Relaxed structures: Hf5RuZn4

The amount of Y in Hf5RuZn4 was varied, by putting it in place of one Hf atom (site 3 of 3) in cells of 50, 20 and 10 atoms. In each cell the atoms and the lattice relaxed.

Hf5RuZn4 (P4/mmm), relaxed in PBEsol (our DFT code):
{"group": "P4/mmm", "cell": {"a": 3.242, "c": 16.296}, "sites": [["Hf", "1a", 0, 0, 0], ["Hf", "2g", 0, 0, 0.2008], ["Hf", "2g", 0, 0, 0.403], ["Ru", "1d", 0.5, 0.5, 0.5], ["Zn", "2h", 0.5, 0.5, 0.1001], ["Zn", "2h", 0.5, 0.5, 0.3005]]}

Hf5RuZn4 (P4/mmm), relaxed in WC (GPAW):
{"group": "P4/mmm", "cell": {"a": 3.251, "c": 16.295}, "sites": [["Hf", "1a", 0, 0, 0], ["Hf", "2g", 0, 0, 0.2008], ["Hf", "2g", 0, 0, 0.403], ["Ru", "1d", 0.5, 0.5, 0.5], ["Zn", "2h", 0.5, 0.5, 0.1001], ["Zn", "2h", 0.5, 0.5, 0.3004]]}

Hf5RuZn4 (P4/mmm), relaxed in vdW-DF3-opt1 (Quantum ESPRESSO):
{"group": "P4/mmm", "cell": {"a": 3.251, "c": 16.308}, "sites": [["Hf", "1a", 0, 0, 0], ["Hf", "2g", 0, 0, 0.2007], ["Hf", "2g", 0, 0, 0.4028], ["Ru", "1d", 0.5, 0.5, 0.5], ["Zn", "2h", 0.5, 0.5, 0.1001], ["Zn", "2h", 0.5, 0.5, 0.3003]]}

Hf5RuZn4 (P4/mmm), relaxed in r2SCAN+rVV10 (VASP):
{"group": "P4/mmm", "cell": {"a": 3.252, "c": 16.344}, "sites": [["Hf", "1a", 0, 0, 0], ["Hf", "2g", 0, 0, 0.2007], ["Hf", "2g", 0, 0, 0.4027], ["Ru", "1d", 0.5, 0.5, 0.5], ["Zn", "2h", 0.5, 0.5, 0.1001], ["Zn", "2h", 0.5, 0.5, 0.3004]]}

Y substituting for Hf (site 3 of 3) in Hf5RuZn4 (P4/mmm), 4% Y, relaxed in r2SCAN (our DFT code):
{"group": "P4", "cell": {"a": 7.324, "c": 16.41}, "sites": [["Hf", "1a", 0, 0, 0.2004], ["Hf", "1a", 0, 0, 0.401], ["Hf", "1a", 0, 0, 0.8022], ["Hf", "1a", 0, 0, 0.9995], ["Hf", "4d", 0.1999, 0.4001, 0.401], ["Hf", "4d", 0.1999, 0.4002, 0.2006], ["Hf", "4d", 0.2007, 0.399, 0.0009], ["Hf", "4d", 0.2014, 0.4031, 0.5959], ["Hf", "4d", 0.2016, 0.3943, 0.8006], ["Ru", "1b", 0.5, 0.5, 0.4993], ["Ru", "4d", 0.1023, 0.6949, 0.4959], ["Y", "1a", 0, 0, 0.6002], ["Zn", "1b", 0.5, 0.5, 0.1009], ["Zn", "1b", 0.5, 0.5, 0.299], ["Zn", "1b", 0.5, 0.5, 0.7013], ["Zn", "1b", 0.5, 0.5, 0.9006], ["Zn", "4d", 0.0996, 0.7002, 0.1004], ["Zn", "4d", 0.0997, 0.6953, 0.9009], ["Zn", "4d", 0.0998, 0.7004, 0.2995], ["Zn", "4d", 0.1005, 0.6911, 0.7031]]}

Y substituting for Hf (site 3 of 3) in Hf5RuZn4 (P4/mmm), 4% Y, relaxed in PBEsol (our DFT code):
{"group": "P4", "cell": {"a": 7.273, "c": 16.298}, "sites": [["Hf", "1a", 0, 0, 0.2004], ["Hf", "1a", 0, 0, 0.4017], ["Hf", "1a", 0, 0, 0.8018], ["Hf", "1a", 0, 0, 0.9994], ["Hf", "4d", 0.1999, 0.4002, 0.4014], ["Hf", "4d", 0.2, 0.4004, 0.2006], ["Hf", "4d", 0.2006, 0.399, 0.001], ["Hf", "4d", 0.2015, 0.4025, 0.5956], ["Hf", "4d", 0.2017, 0.3944, 0.8005], ["Ru", "1b", 0.5, 0.5, 0.499], ["Ru", "4d", 0.1024, 0.6953, 0.4962], ["Y", "1a", 0, 0, 0.5999], ["Zn", "1b", 0.5, 0.5, 0.1009], ["Zn", "1b", 0.5, 0.5, 0.2992], ["Zn", "1b", 0.5, 0.5, 0.7011], ["Zn", "1b", 0.5, 0.5, 0.9007], ["Zn", "4d", 0.0996, 0.7004, 0.1005], ["Zn", "4d", 0.0996, 0.6954, 0.9008], ["Zn", "4d", 0.0997, 0.7006, 0.2994], ["Zn", "4d", 0.1003, 0.6911, 0.703]]}

Y substituting for Hf (site 3 of 3) in Hf5RuZn4 (P4/mmm), 10% Y, relaxed in r2SCAN (our DFT code):
20
Lattice="-3.2924 3.2924 0 -3.2924 -3.2924 0 3.2924 0 16.4718" pbc="T T T"
Zn -1.646 -1.646 1.595
Zn -1.646 1.646 1.595
Hf 0 0 3.163
Hf -3.292 0 3.304
Zn -1.646 -1.646 4.802
Zn -1.646 1.646 4.802
Y 0 0 6.588
Hf -3.292 0 6.741
Ru -1.646 -1.646 8.39
Ru -1.646 1.646 8.39
Hf -3.292 0 9.905
Hf 0 0 9.908
Zn -1.646 -1.646 11.571
Zn -1.646 1.646 11.571
Hf -3.292 0 13.169
Hf 0 0 13.193
Zn -1.646 -1.646 14.814
Zn -1.646 1.646 14.814
Hf -3.292 0 16.415
Hf 0 0 16.463

Y substituting for Hf (site 3 of 3) in Hf5RuZn4 (P4/mmm), 10% Y, relaxed in PBEsol (our DFT code):
20
Lattice="-3.2636 3.2636 0 -3.2636 -3.2636 0 3.2636 0 16.3815" pbc="T T T"
Zn -1.632 -1.632 1.591
Zn -1.632 1.632 1.591
Hf 0 0 3.156
Hf -3.264 0 3.283
Zn -1.632 -1.632 4.79
Zn -1.632 1.632 4.79
Y 0 0 6.559
Hf -3.264 0 6.691
Ru -1.632 -1.632 8.334
Ru -1.632 1.632 8.334
Hf -3.264 0 9.847
Hf 0 0 9.853
Zn -1.632 -1.632 11.503
Zn -1.632 1.632 11.503
Hf -3.264 0 13.095
Hf 0 0 13.117
Zn -1.632 -1.632 14.731
Zn -1.632 1.632 14.731
Hf -3.264 0 16.329
Hf 0 0 16.371

Y substituting for Hf (site 3 of 3) in Hf5RuZn4 (P4/mmm), 10% Y, relaxed in vdW-DF3-opt1 (Quantum ESPRESSO):
20
Lattice="-3.2705 3.2705 0 -3.2705 -3.2705 0 3.2705 0 16.4016" pbc="T T T"
Zn -1.635 -1.635 1.595
Zn -1.635 1.635 1.595
Hf 0 0 3.163
Hf -3.271 0 3.291
Zn -1.635 -1.635 4.801
Zn -1.635 1.635 4.801
Y 0 0 6.563
Hf -3.271 0 6.693
Ru -1.635 -1.635 8.339
Ru -1.635 1.635 8.339
Hf -3.271 0 9.856
Hf 0 0 9.862
Zn -1.635 -1.635 11.516
Zn -1.635 1.635 11.516
Hf -3.271 0 13.109
Hf 0 0 13.135
Zn -1.635 -1.635 14.75
Zn -1.635 1.635 14.75
Hf -3.271 0 16.349
Hf 0 0 16.395

Y substituting for Hf (site 3 of 3) in Hf5RuZn4 (P4/mmm), 10% Y, relaxed in HSE06 (our DFT code):
20
Lattice="-3.2952 3.2952 0 -3.2952 -3.2952 0 3.2952 0 16.6777" pbc="T T T"
Zn -1.648 -1.648 1.622
Zn -1.648 1.648 1.622
Hf 0 0 3.22
Hf -3.295 0 3.365
Zn -1.648 -1.648 4.887
Zn -1.648 1.648 4.887
Y 0 0 6.688
Hf -3.295 0 6.84
Ru -1.648 -1.648 8.484
Ru -1.648 1.648 8.484
Hf -3.295 0 10.008
Hf 0 0 10.001
Zn -1.648 -1.648 11.697
Zn -1.648 1.648 11.697
Hf -3.295 0 13.323
Hf 0 0 13.344
Zn -1.648 -1.648 14.995
Zn -1.648 1.648 14.995
Hf -3.295 0 16.623
Hf 0 0 16.672

Y substituting for Hf (site 3 of 3) in Hf5RuZn4 (P4/mmm), 20% Y, relaxed in r2SCAN (our DFT code):
10
Lattice="3.3143 0 0 0 3.3143 0 0 0 16.634" pbc="T T T"
Zn 1.657 1.657 1.558
Hf 0 0 3.183
Zn 1.657 1.657 4.703
Y 0 0 6.74
Ru 1.657 1.657 8.643
Hf 0 0 10.058
Zn 1.657 1.657 11.738
Hf 0 0 13.334
Zn 1.657 1.657 14.959
Hf 0 0 16.572

Y substituting for Hf (site 3 of 3) in Hf5RuZn4 (P4/mmm), 20% Y, relaxed in PBEsol (our DFT code):
10
Lattice="3.292 0 0 0 3.292 0 0 0 16.472" pbc="T T T"
Zn 1.646 1.646 1.546
Hf 0 0 3.159
Zn 1.646 1.646 4.673
Y 0 0 6.675
Ru 1.646 1.646 8.546
Hf 0 0 9.958
Zn 1.646 1.646 11.617
Hf 0 0 13.198
Zn 1.646 1.646 14.814
Hf 0 0 16.41

Y substituting for Hf (site 3 of 3) in Hf5RuZn4 (P4/mmm), 20% Y, relaxed in WC (GPAW):
10
Lattice="3.2963 0 0 0 3.2963 0 0 0 16.49" pbc="T T T"
Zn 1.648 1.648 1.55
Hf 0 0 3.166
Zn 1.648 1.648 4.683
Y 0 0 6.68
Ru 1.648 1.648 8.548
Hf 0 0 9.966
Zn 1.648 1.648 11.63
Hf 0 0 13.212
Zn 1.648 1.648 14.831
Hf 0 0 16.43

Y substituting for Hf (site 3 of 3) in Hf5RuZn4 (P4/mmm), 20% Y, relaxed in vdW-DF3-opt1 (Quantum ESPRESSO):
10
Lattice="3.2976 0 0 0 3.2976 0 0 0 16.4907" pbc="T T T"
Zn 1.649 1.649 1.552
Hf 0 0 3.171
Zn 1.649 1.649 4.689
Y 0 0 6.677
Ru 1.649 1.649 8.545
Hf 0 0 9.963
Zn 1.649 1.649 11.629
Hf 0 0 13.211
Zn 1.649 1.649 14.831
Hf 0 0 16.431

Y substituting for Hf (site 3 of 3) in Hf5RuZn4 (P4/mmm), 20% Y, relaxed in r2SCAN+rVV10 (VASP):
10
Lattice="3.3027 0 0 0 3.3027 0 0 0 16.5699" pbc="T T T"
Zn 1.651 1.651 1.551
Hf 0 0 3.173
Zn 1.651 1.651 4.693
Y 0 0 6.713
Ru 1.651 1.651 8.611
Hf 0 0 10.021
Zn 1.651 1.651 11.687
Hf 0 0 13.28
Zn 1.651 1.651 14.898
Hf 0 0 16.507

Y substituting for Hf (site 3 of 3) in Hf5RuZn4 (P4/mmm), 20% Y, relaxed in HSE06 (our DFT code):
10
Lattice="3.3236 0 0 0 3.3236 0 0 0 16.7782" pbc="T T T"
Zn 1.662 1.662 1.572
Hf 0 0 3.221
Zn 1.662 1.662 4.765
Y 0 0 6.817
Ru 1.662 1.662 8.71
Hf 0 0 10.122
Zn 1.662 1.662 11.828
Hf 0 0 13.444
Zn 1.662 1.662 15.087
Hf 0 0 16.714
